Relaxed structures: GaAlSb2

One point defect at a time was put into GaAlSb2: Ga vacancy (site 2 of 2); Sb vacancy (next to 2 Al and 2 Ga). The perfect cell has 48 atoms. Its lattice was held, and the atoms relaxed.

GaAlSb2 (P-4m2), relaxed in r2SCAN:
{"group": "P-4m2", "cell": {"a": 4.357, "c": 18.43}, "sites": [["Al", "1a", 0, 0, 0], ["Al", "2f", 0.5, 0.5, 0.1679], ["Ga", "1c", 0.5, 0.5, 0.5], ["Ga", "2e", 0, 0, 0.3346], ["Sb", "2g", 0, 0.5, 0.2516], ["Sb", "2g", 0, 0.5, 0.5827], ["Sb", "2g", 0, 0.5, 0.9161]]}

GaAlSb2 (P-4m2), relaxed in PBEsol:
{"group": "P-4m2", "cell": {"a": 4.344, "c": 18.351}, "sites": [["Al", "1a", 0, 0, 0], ["Al", "2f", 0.5, 0.5, 0.168], ["Ga", "1c", 0.5, 0.5, 0.5], ["Ga", "2e", 0, 0, 0.3347], ["Sb", "2g", 0, 0.5, 0.2518], ["Sb", "2g", 0, 0.5, 0.5826], ["Sb", "2g", 0, 0.5, 0.916]]}

A neutral Ga vacancy (site 2 of 2) in GaAlSb2 (P-4m2), 48-atom cell, relaxed in r2SCAN:
{"group": "I-4m2", "cell": {"a": 8.714, "c": 36.86}, "sites": [["Al", "4e", 0, 0, 0.0847], ["Al", "4e", 0, 0, 0.415], ["Al", "4f", 0, 0.5, 0.0847], ["Al", "4f", 0, 0.5, 0.586], ["Al", "8g", 0.2498, 0.2498, 0.5], ["Ga", "2d", 0, 0.5, 0.75], ["Ga", "4e", 0, 0, 0.249], ["Ga", "16j", 0.2427, 0.2524, 0.1699], ["Sb", "8i", 0, 0.2465, 0.872], ["Sb", "8i", 0, 0.2487, 0.709], ["Sb", "8i", 0, 0.2502, 0.0423], ["Sb", "8i", 0, 0.2506, 0.5427], ["Sb", "8i", 0, 0.2508, 0.3729], ["Sb", "8i", 0, 0.2692, 0.2146]]}

A neutral Ga vacancy (site 2 of 2) in GaAlSb2 (P-4m2), 48-atom cell, relaxed in PBEsol:
{"group": "I-4m2", "cell": {"a": 8.687, "c": 36.703}, "sites": [["Al", "4e", 0, 0, 0.0851], ["Al", "4e", 0, 0, 0.4148], ["Al", "4f", 0, 0.5, 0.0849], ["Al", "4f", 0, 0.5, 0.5869], ["Al", "8g", 0.2498, 0.2498, 0.5], ["Ga", "2d", 0, 0.5, 0.75], ["Ga", "4e", 0, 0, 0.2476], ["Ga", "16j", 0.2411, 0.2532, 0.1707], ["Sb", "8i", 0, 0.2456, 0.871], ["Sb", "8i", 0, 0.2473, 0.7095], ["Sb", "8i", 0, 0.25, 0.0425], ["Sb", "8i", 0, 0.2508, 0.3724], ["Sb", "8i", 0, 0.2513, 0.543], ["Sb", "8i", 0, 0.2786, 0.2163]]}

A neutral Sb vacancy (next to 2 Al and 2 Ga) in GaAlSb2 (P-4m2), 48-atom cell, relaxed in r2SCAN:
47
Lattice="0 8.7139 0 -8.7139 0 0 4.3569 4.3569 18.4302" pbc="T T T"
Al -0.007 0.016 0.033
Al -0.003 4.347 0.033
Al -4.346 0.054 0.09
Al -4.378 4.308 0.09
Sb -6.584 4.283 1.649
Sb -2.159 4.368 1.612
Sb -6.564 8.708 1.612
Sb -2.14 8.794 1.649
Al -6.554 6.508 3.131
Al -2.169 6.569 3.131
Al -6.625 2.11 3.248
Al -2.099 2.252 3.248
Sb -4.362 2.181 4.717
Sb -4.362 6.538 4.656
Sb -0.005 6.538 4.658
Ga -0.095 4.126 5.868
Ga 0.086 8.95 5.868
Ga -4.396 4.377 6.222
Ga -4.328 8.7 6.222
Sb -6.662 4.314 7.589
Sb -2.155 4.338 7.632
Sb -6.568 8.738 7.632
Sb -2.062 8.763 7.589
Ga 2.121 6.516 9.134
Ga -2.13 6.56 9.134
Ga -6.54 2.184 9.182
Ga -2.184 2.178 9.182
Sb -4.362 6.538 10.66
Sb -0.005 6.538 10.732
Sb -4.362 10.895 10.716
Sb -0.005 10.895 10.722
Ga -4.353 4.37 12.238
Ga -4.371 8.706 12.238
Ga -0.001 4.351 12.258
Ga -0.008 8.725 12.258
Sb -2.179 4.357 13.802
Sb 2.179 4.351 13.8
Sb -2.188 8.725 13.8
Sb 2.169 8.719 13.802
Al -2.184 6.541 15.343
Al 2.174 6.535 15.343
Al -2.174 10.9 15.376
Al 2.165 10.89 15.376
Sb -4.362 6.538 16.897
Sb -0.005 6.538 16.906
Sb -4.362 10.895 16.926
Sb -0.005 10.895 16.988

A neutral Sb vacancy (next to 2 Al and 2 Ga) in GaAlSb2 (P-4m2), 48-atom cell, relaxed in PBEsol:
47
Lattice="0 8.6872 0 -8.6872 0 0 4.3436 4.3436 18.3514" pbc="T T T"
Al -0.009 0.024 0.091
Al -0.001 4.325 0.091
Al -4.265 0.092 0.186
Al -4.432 4.258 0.186
Sb -2.179 4.428 1.63
Sb -6.518 8.608 1.63
Sb -6.63 4.055 1.79
Sb -2.067 8.981 1.79
Al -6.557 6.381 3.104
Al -2.14 6.655 3.104
Al -6.814 1.834 3.507
Al -1.883 2.515 3.507
Sb -4.348 2.175 4.637
Sb -4.348 6.518 4.629
Sb -0.005 6.518 4.679
Ga -0.4 3.969 5.607
Ga 0.39 9.068 5.607
Ga -4.486 4.335 6.169
Ga -4.211 8.701 6.169
Sb -6.832 4.237 7.406
Sb -1.864 8.8 7.406
Sb -2.235 4.342 7.58
Sb -6.462 8.695 7.58
Ga 2.07 6.43 9
Ga -2.079 6.607 9
Ga -2.161 2.163 9.094
Ga 2.151 2.186 9.094
Sb -4.348 6.518 10.515
Sb -4.348 10.862 10.621
Sb -0.005 6.518 10.67
Sb -0.005 10.862 10.66
Ga -4.322 4.362 12.149
Ga -4.375 8.674 12.149
Ga 0.005 4.334 12.203
Ga -0.015 8.702 12.203
Sb 2.187 4.326 13.737
Sb -2.169 4.352 13.74
Sb -2.197 8.71 13.737
Sb 2.159 8.685 13.74
Al -2.182 6.529 15.293
Al 2.172 6.508 15.293
Al 2.151 10.839 15.348
Al -2.161 10.884 15.348
Sb -4.348 6.518 16.849
Sb -0.005 6.518 16.857
Sb -4.348 10.862 16.896
Sb -0.005 10.862 17.001
